Relaxed structures: Ga3Al3N4P2

Biaxial strain was applied to Ga3Al3N4P2 in the (001) plane. Positive strain is tensile. Indices refer to the conventional cell of the ordered crystal (Cm). The atoms and the rest of the lattice relaxed, so that the only stress is the imposed one.

Ga3Al3N4P2 (Cm), -1.2% biaxial strain in the (001) plane, relaxed in PBEsol (VASP):
{"group": "Cm", "cell": {"a": 12.126, "b": 3.323, "c": 8.205, "beta": 105.67}, "sites": [["Al", "2a", 0.0551, 0.5, 0.1073], ["Al", "2a", 0.276, 0, 0.0598], ["Al", "2a", 0.3883, 0.5, 0.8302], ["Ga", "2a", 0.123, 0.5, 0.7596], ["Ga", "2a", 0.2231, 0, 0.3996], ["Ga", "2a", 0.4441, 0.5, 0.3562], ["N", "2a", 0.0678, 0, 0.2321], ["N", "2a", 0.1875, 0.5, 0.008], ["N", "2a", 0.3506, 0, 0.2919], ["N", "2a", 0.4006, 0, 0.9538], ["P", "2a", 0.0047, 0, 0.6559], ["P", "2a", 0.2391, 0.5, 0.5857]]}

Ga3Al3N4P2 (Cm), -2.4% biaxial strain in the (001) plane, relaxed in PBEsol (VASP):
{"group": "Cm", "cell": {"a": 11.978, "b": 3.283, "c": 8.285, "beta": 105.55}, "sites": [["Al", "2a", 0.055, 0.5, 0.1074], ["Al", "2a", 0.2763, 0, 0.0608], ["Al", "2a", 0.3878, 0.5, 0.8294], ["Ga", "2a", 0.1236, 0.5, 0.7617], ["Ga", "2a", 0.2234, 0, 0.3992], ["Ga", "2a", 0.4454, 0.5, 0.3573], ["N", "2a", 0.0684, 0, 0.2327], ["N", "2a", 0.1869, 0.5, 0.0072], ["N", "2a", 0.3508, 0, 0.2908], ["N", "2a", 0.4006, 0, 0.9538], ["P", "2a", 0.0035, 0, 0.6545], ["P", "2a", 0.2383, 0.5, 0.5852]]}

Ga3Al3N4P2 (Cm), -3.6% biaxial strain in the (001) plane, relaxed in PBEsol (VASP):
{"group": "Cm", "cell": {"a": 11.831, "b": 3.243, "c": 8.371, "beta": 105.5}, "sites": [["Al", "2a", 0.0549, 0.5, 0.1075], ["Al", "2a", 0.2767, 0, 0.0618], ["Al", "2a", 0.3871, 0.5, 0.8287], ["Ga", "2a", 0.1241, 0.5, 0.764], ["Ga", "2a", 0.224, 0, 0.3987], ["Ga", "2a", 0.447, 0.5, 0.3584], ["N", "2a", 0.069, 0, 0.2331], ["N", "2a", 0.1862, 0.5, 0.0066], ["N", "2a", 0.3512, 0, 0.2899], ["N", "2a", 0.4005, 0, 0.9537], ["P", "2a", 0.0021, 0, 0.6533], ["P", "2a", 0.2371, 0.5, 0.5844]]}

Ga3Al3N4P2 (Cm), -3.6% biaxial strain in the (001) plane, other dimensions held, relaxed in PBEsol (VASP):
{"group": "Cm", "cell": {"a": 11.831, "b": 3.243, "c": 8.108, "beta": 105.29}, "sites": [["Al", "2a", 0.0546, 0.5, 0.107], ["Al", "2a", 0.2758, 0, 0.0606], ["Al", "2a", 0.3872, 0.5, 0.83], ["Ga", "2a", 0.1235, 0.5, 0.7617], ["Ga", "2a", 0.2232, 0, 0.3981], ["Ga", "2a", 0.4459, 0.5, 0.3578], ["N", "2a", 0.0684, 0, 0.2323], ["N", "2a", 0.1871, 0.5, 0.0082], ["N", "2a", 0.3518, 0, 0.2915], ["N", "2a", 0.4005, 0, 0.9539], ["P", "2a", 0.0031, 0, 0.6538], ["P", "2a", 0.2388, 0.5, 0.5851]]}
